Magnetic moments of CaCr2SnO6 (C2)

The starting structure is that of CaAl2SiO6 (C2), with Al replaced by Cr, and Si replaced by Sn.

VASP relaxed the atoms and the lattice in PBE+U, with PBE PAW potentials (O, Ca_pv, Cr_pv, Sn_d), a 520 eV cutoff, Gaussian smearing of 0.05 eV, U = 3.7 eV on Cr d and 3×3×4 k-points along the computed cell's own vectors. r2SCAN was run once at that geometry, with no U, from the same starting spins. Its potential for Cr has the 3p shell in the core. The spins are collinear and spin–orbit coupling is left out, so no moment has an orbital part. An atom's moment is the part within a sphere round it, so the atoms' moments needn't add up to the cell's. In a test, such moments on V to Ni lay typically 0.2 to 0.4 μB from measured ordered moments. In a test, a search of spin orders like the one below ended with antiparallel spins for three in four known antiferromagnets, and with parallel ones for seven in eight ferromagnets.

Computing times, on virtual CPUs of a shared server
Method | k-points | Work | Runs | Total CPU time
PBE+U (VASP) | 3×3×4 | 1 cell of 20 atoms, relaxed | 11 | 2.8 h
r2SCAN (VASP) | 3×3×4 | 1 cell of 20 atoms, fixed geometry | 1 | 41 min
A total includes any relaxation, mostly from another method's geometry, and further runs for band edges, spin states, other properties or references, whose cells and meshes can differ.

The atoms moved far, or the cell changed much in shape, as it relaxed. So its bonds may not be those of the starting structure. The PBE+U formation energy is against the pure elements, each relaxed by the same method but with no U on Cr. It includes the fitted corrections of Wang et al. (2021) that the Materials Project uses: −0.687 eV for each O and −1.999 eV for each Cr. In a test on known compounds, such values lay typically 0.05 eV per atom from measured enthalpies, and over 0.18 in one case of ten. It doesn't show whether the crystal is stable against other compounds.

The crystal is monoclinic (C2). Its 20-atom cell in extended XYZ format, in Å:
20
Lattice="5.1543 -4.4818 0.8032 5.1543 4.4818 0.8032 -0.7085 0 5.2055" pbc="T T T"
O 0.56 -0.597 4.435
O 3.696 -2.427 1.521
O 3.191 -0.334 4.764
O 9.04 -0.597 2.377
O 5.904 -2.427 5.291
O 6.409 -0.334 2.048
O 8.789 0.738 4.938
O 6.271 2.496 2.663
O 6.109 0.233 4.722
O 0.811 0.738 1.874
O 3.329 2.496 4.149
O 3.491 0.233 2.09
Ca 5.154 1.279 0.803
Ca 4.8 -1.387 3.406
Cr 2.572 -0.952 0.831
Cr 7.028 -0.952 5.981
Cr 5.154 -3.674 0.803
Cr 4.8 3.726 3.406
Sn 7.432 0.87 3.331
Sn 2.168 0.87 3.481

Spin moments in μB, in the same order of atoms:
PBE+U: −0.05 −0.04 −0.01 −0.05 −0.04 −0.01 −0.01 −0.02 −0.02 −0.01 −0.02 −0.02 0.01 0.01 2.94 2.94 2.96 2.98 0.03 0.03
r2SCAN: −0.03 −0.02 0.01 −0.03 −0.02 0.01 0.02 0.00 0.00 0.02 0.00 0.00 0.01 0.02 2.87 2.87 2.90 2.93 0.04 0.04

Property | Method and value
Net spin moment of the 20-atom cell | PBE+U gives 12.00 μB, r2SCAN gives 12.00 μB
Formation energy | PBE+U gives −2.415 eV/atom
Volume | PBE+U gives 12.28 Å³ per atom

In PBE+U the state given has parallel spins, and a gap at the computed k-points. Its spins started with sizes of 4 μB on Cr. The crystal was first relaxed from a start with parallel spins, and two other patterns of signs were then tried at that geometry. The first state is the one given. The nearest other had antiparallel spins that don't cancel, with a net moment of 6.00 μB for this cell, and lay within 1 meV per atom of Cr of it, above or below. So small a difference leaves the true order open. The relaxation kept the symmetry of the atoms and their starting spins. Any distortions of under 0.02 Å were then averaged out.